Relaxed structures: PbCdSnS3

In PbCdSnS3, every Cd atom was replaced by Mg, Zn or Hg. Each began in the structure of PbCdSnS3, and the atoms and the lattice relaxed within its symmetry.

PbCdSnS3 (P3m1), relaxed in PBEsol (VASP):
{"group": "P3m1", "cell": {"a": 4.033, "c": 9.799}, "sites": [["Cd", "1a", 0, 0, 0.3308], ["Pb", "1c", "2/3", "1/3", 0.6604], ["S", "1a", 0, 0, 0.841], ["S", "1b", "1/3", "2/3", 0.4765], ["S", "1c", "2/3", "1/3", 0.1808], ["Sn", "1b", "1/3", "2/3", 0.0106]]}

PbCdSnS3 (P3m1), relaxed in MS0 (VASP):
{"group": "P3m1", "cell": {"a": 4.077, "c": 9.937}, "sites": [["Cd", "1a", 0, 0, 0.332], ["Pb", "1c", "2/3", "1/3", 0.6613], ["S", "1a", 0, 0, 0.8395], ["S", "1b", "1/3", "2/3", 0.4775], ["S", "1c", "2/3", "1/3", 0.1794], ["Sn", "1b", "1/3", "2/3", 0.0104]]}

PbMgSnS3 (P3m1), relaxed in PBEsol (VASP):
{"group": "P3m1", "cell": {"a": 3.964, "c": 9.868}, "sites": [["Mg", "1a", 0, 0, 0.3315], ["Pb", "1c", "2/3", "1/3", 0.6577], ["S", "1a", 0, 0, 0.8402], ["S", "1b", "1/3", "2/3", 0.4684], ["S", "1c", "2/3", "1/3", 0.1898], ["Sn", "1b", "1/3", "2/3", 0.0125]]}

PbMgSnS3 (P3m1), relaxed in MS0 (VASP):
{"group": "P3m1", "cell": {"a": 3.991, "c": 9.979}, "sites": [["Mg", "1a", 0, 0, 0.332], ["Pb", "1c", "2/3", "1/3", 0.6575], ["S", "1a", 0, 0, 0.8393], ["S", "1b", "1/3", "2/3", 0.4676], ["S", "1c", "2/3", "1/3", 0.1909], ["Sn", "1b", "1/3", "2/3", 0.0127]]}

PbZnSnS3 (P3m1), unstable to distortion according to a learned potential, relaxed in PBEsol (VASP) (doubtful):
{"group": "P3m1", "cell": {"a": 3.907, "c": 9.851}, "sites": [["Pb", "1c", "2/3", "1/3", 0.6616], ["S", "1a", 0, 0, 0.8342], ["S", "1b", "1/3", "2/3", 0.4511], ["S", "1c", "2/3", "1/3", 0.1849], ["Sn", "1b", "1/3", "2/3", 0.0229], ["Zn", "1a", 0, 0, 0.3451]]}

PbHgSnS3 (P3m1), unstable to distortion according to a learned potential, relaxed in r2SCAN (GPAW):
{"group": "P3m1", "cell": {"a": 4.104, "c": 9.856}, "sites": [["Hg", "1a", 0, 0, 0.3283], ["Pb", "1c", "2/3", "1/3", 0.66], ["S", "1a", 0, 0, 0.8436], ["S", "1b", "1/3", "2/3", 0.484], ["S", "1c", "2/3", "1/3", 0.1743], ["Sn", "1b", "1/3", "2/3", 0.0098]]}

PbHgSnS3 (P3m1), unstable to distortion according to a learned potential, relaxed in MS0 (VASP):
{"group": "P3m1", "cell": {"a": 4.105, "c": 9.842}, "sites": [["Hg", "1a", 0, 0, 0.3279], ["Pb", "1c", "2/3", "1/3", 0.6593], ["S", "1a", 0, 0, 0.8436], ["S", "1b", "1/3", "2/3", 0.4843], ["S", "1c", "2/3", "1/3", 0.1745], ["Sn", "1b", "1/3", "2/3", 0.0103]]}

PbZnSnS3 (P3m1), held on the lattice of PbCdSnS3, relaxed in PBEsol (VASP):
{"group": "P3m1", "cell": {"a": 4.035, "c": 9.791}, "sites": [["Pb", "1c", "2/3", "1/3", 0.6675], ["S", "1a", 0, 0, 0.8287], ["S", "1b", "1/3", "2/3", 0.4453], ["S", "1c", "2/3", "1/3", 0.1768], ["Sn", "1b", "1/3", "2/3", 0.0265], ["Zn", "1a", 0, 0, 0.3552]]}

PbZnSnS3 (P3m1), held on the lattice of PbCdSnS3, relaxed in r2SCAN (GPAW):
{"group": "P3m1", "cell": {"a": 4.066, "c": 9.926}, "sites": [["Pb", "1c", "2/3", "1/3", 0.6719], ["S", "1a", 0, 0, 0.8232], ["S", "1b", "1/3", "2/3", 0.4403], ["S", "1c", "2/3", "1/3", 0.1697], ["Sn", "1b", "1/3", "2/3", 0.0292], ["Zn", "1a", 0, 0, 0.3656]]}

PbZnSnS3 (P3m1), held on the lattice of PbCdSnS3, relaxed in MS0 (VASP):
{"group": "P3m1", "cell": {"a": 4.077, "c": 9.935}, "sites": [["Pb", "1c", "2/3", "1/3", 0.6727], ["S", "1a", 0, 0, 0.8215], ["S", "1b", "1/3", "2/3", 0.4407], ["S", "1c", "2/3", "1/3", 0.1664], ["Sn", "1b", "1/3", "2/3", 0.0277], ["Zn", "1a", 0, 0, 0.3708]]}
